Relaxed structures: ZnTiO3

In ZnTiO3, a fraction x of the Ti atoms was replaced by Sn. Every composition used one cell of 10 atoms with 2 of these sites, and the atoms and the lattice relaxed.

ZnTiO3 (R3c), relaxed in LDA (VASP):
{"group": "R3c", "cell": {"a": 5.032, "c": 13.594}, "sites": [["O", "18b", 0.0429, 0.345, 0.284], ["Ti", "6a", 0, 0, 0.2196], ["Zn", "6a", 0, 0, 0.0005]]}

ZnTiO3 (R3c), relaxed in optPBE-vdW (VASP):
{"group": "R3c", "cell": {"a": 5.154, "c": 13.926}, "sites": [["O", "18b", 0.0086, 0.3773, 0.0494], ["Ti", "6a", 0, 0, 0.2787], ["Zn", "6a", 0, 0, 0.001]]}

ZnTiO3 (R3c), relaxed in WC (SIESTA):
{"group": "R3c", "cell": {"a": 5.1, "c": 13.656}, "sites": [["O", "18b", 0.0464, 0.345, 0.2841], ["Ti", "6a", 0, 0, 0.2212], ["Zn", "6a", 0, 0, 0.4985]]}

Zn2TiSnO6 (R3), relaxed in PBEsol (GPAW):
{"group": "R3", "cell": {"a": 5.182, "c": 13.809}, "sites": [["O", "9b", 0.0348, 0.6957, 0.7847], ["O", "9b", 0.0449, 0.3625, 0.2866], ["Sn", "3a", 0, 0, 0.2155], ["Ti", "3a", 0, 0, 0.7187], ["Zn", "3a", 0, 0, 0.5032], ["Zn", "3a", 0, 0, 0.9928]]}

Zn2TiSnO6 (R3), relaxed in LDA (VASP):
{"group": "R3", "cell": {"a": 5.146, "c": 13.704}, "sites": [["O", "9b", 0.0327, 0.694, 0.7846], ["O", "9b", 0.0442, 0.3646, 0.2869], ["Sn", "3a", 0, 0, 0.2158], ["Ti", "3a", 0, 0, 0.7185], ["Zn", "3a", 0, 0, 0.5026], ["Zn", "3a", 0, 0, 0.993]]}

Zn2TiSnO6 (R3), relaxed in optPBE-vdW (VASP):
{"group": "R3", "cell": {"a": 5.268, "c": 13.998}, "sites": [["O", "9b", 0.0019, 0.6342, 0.5476], ["O", "9b", 0.0179, 0.3054, 0.3791], ["Sn", "3a", 0, 0, 0.7845], ["Ti", "3a", 0, 0, 0.2805], ["Zn", "3a", 0, 0, 0.0122], ["Zn", "3a", 0, 0, 0.4984]]}

Zn2TiSnO6 (R3), relaxed in r2SCAN (VASP):
{"group": "R3", "cell": {"a": 5.193, "c": 13.843}, "sites": [["O", "9b", 0.0354, 0.6968, 0.7851], ["O", "9b", 0.0449, 0.3612, 0.287], ["Sn", "3a", 0, 0, 0.2153], ["Ti", "3a", 0, 0, 0.7181], ["Zn", "3a", 0, 0, 0.5021], ["Zn", "3a", 0, 0, 0.9925]]}

Zn2TiSnO6 (R3), relaxed in WC (SIESTA):
{"group": "R3", "cell": {"a": 5.221, "c": 13.793}, "sites": [["O", "9b", 0.0349, 0.6957, 0.7838], ["O", "9b", 0.0469, 0.3686, 0.2865], ["Sn", "3a", 0, 0, 0.2179], ["Ti", "3a", 0, 0, 0.7205], ["Zn", "3a", 0, 0, 0.5023], ["Zn", "3a", 0, 0, 0.9928]]}

ZnSnO3 (R3c), relaxed in WC (SIESTA):
{"group": "R3c", "cell": {"a": 5.327, "c": 14.012}, "sites": [["O", "18b", 0.0359, 0.3669, 0.2834], ["Sn", "6a", 0, 0, 0.22], ["Zn", "6a", 0, 0, 0.0018]]}
